Relaxed structures: In5AlPAs5

One point defect at a time was put into In5AlPAs5: P-on-As antisite (site 2 of 5); Al-on-As antisite (site 5 of 5); P-on-In antisite (site 3 of 5). The perfect cell has 24 atoms. Its lattice was held, and the atoms relaxed.

In5AlPAs5 (P1), relaxed in PBEsol (VASP):
24
Lattice="-2.4392 4.2346 6.9064 2.4392 4.2346 -6.9064 -10.99 2.1173 -0.0048" pbc="T T T"
In -4.958 4.234 -4.316
In -8.499 6.351 -4.301
In -1.209 6.353 -4.303
As -2.479 4.236 -3.465
P -6.101 6.352 -3.455
As -9.749 4.234 -3.349
As -9.749 8.469 -3.349
In -6.15 2.117 -0.909
Al -9.769 4.234 -0.872
In -2.387 4.236 -0.854
In -6.15 6.351 -0.909
Al -9.769 8.468 -0.872
As -10.856 6.351 -0.057
As -3.67 2.119 -0.007
As -7.45 4.234 -0.046
As -3.67 6.354 -0.007
As -7.45 8.469 -0.046
In -7.397 4.234 2.59
In -10.938 6.351 2.606
In -3.648 6.353 2.604
As -4.919 4.236 3.442
P -8.541 6.352 3.451
In -4.826 4.236 6.052
As -13.296 6.351 6.849

A neutral P-on-As antisite (site 2 of 5) in In5AlPAs5 (P1), 24-atom cell, relaxed in PBEsol (VASP):
24
Lattice="-2.4392 4.2346 6.9064 2.4392 4.2346 -6.9064 -10.99 2.1173 -0.0048" pbc="T T T"
In -4.98 4.24 -4.33
In -1.146 6.35 -4.271
In -8.528 6.388 -4.284
As -2.486 4.247 -3.472
P -6.119 6.36 -3.458
As -9.751 4.233 -3.352
P -9.74 8.469 -3.346
In -6.14 2.117 -0.899
Al -9.776 4.234 -0.873
In -2.387 4.231 -0.859
In -6.146 6.352 -0.909
Al -9.771 8.468 -0.933
As -10.855 6.354 -0.056
As -7.461 8.469 -0.064
As -3.659 2.119 0.017
As -7.451 4.235 -0.049
As -3.667 6.353 -0.007
In -7.388 4.229 2.587
In -10.957 6.315 2.626
In -3.657 6.356 2.607
As -4.904 4.224 3.442
P -8.542 6.344 3.455
In -4.824 4.24 6.053
As -13.294 6.347 6.85

A neutral Al-on-As antisite (site 5 of 5) in In5AlPAs5 (P1), 24-atom cell, relaxed in PBEsol (VASP):
24
Lattice="-2.4392 4.2346 6.9064 2.4392 4.2346 -6.9064 -10.99 2.1173 -0.0048" pbc="T T T"
In -5.001 4.254 -4.348
In -8.527 6.365 -4.303
Al -2.567 4.226 -3.501
P -6.145 6.365 -3.465
As -9.763 8.48 -3.353
As -9.7 4.212 -3.334
In -6.157 2.113 -0.916
Al -9.753 4.223 -0.855
In -6.168 6.358 -0.92
Al -9.782 8.474 -0.883
In -2.399 8.464 -0.854
In -2.301 4.234 -0.847
As -7.478 8.475 -0.076
As -3.669 2.131 -0.017
As -7.436 4.231 -0.036
As -10.809 6.347 -0.018
As -3.673 6.335 -0.005
In -3.627 2.125 2.606
In -7.42 4.236 2.597
In -10.905 6.328 2.631
In -3.579 6.349 2.632
As -4.925 4.242 3.436
P -8.534 6.356 3.456
As -13.31 6.35 6.85

A neutral P-on-In antisite (site 3 of 5) in In5AlPAs5 (P1), 24-atom cell, relaxed in PBEsol (VASP):
24
Lattice="-2.4392 4.2346 6.9064 2.4392 4.2346 -6.9064 -10.99 2.1173 -0.0048" pbc="T T T"
P -5.039 4.24 -4.276
In -8.434 6.302 -4.307
In -1.215 6.336 -4.288
As -2.721 4.251 -3.504
P -5.984 6.21 -3.482
As 1.179 2.141 -3.356
As -9.689 8.447 -3.359
In -6.138 2.126 -0.92
Al -9.764 4.241 -0.882
In -6.133 6.339 -0.911
Al -9.717 8.462 -0.868
In -2.434 4.234 -0.85
As -10.871 6.361 -0.099
As -3.668 2.098 0.005
As -7.451 4.235 -0.046
As -3.667 6.37 0
As -7.395 8.465 0.046
In -7.403 4.237 2.602
In -10.932 6.4 2.581
In -3.744 6.368 2.602
P -8.456 6.496 3.408
As -4.923 4.219 3.468
In -4.788 4.235 6.075
As -13.254 6.343 6.843
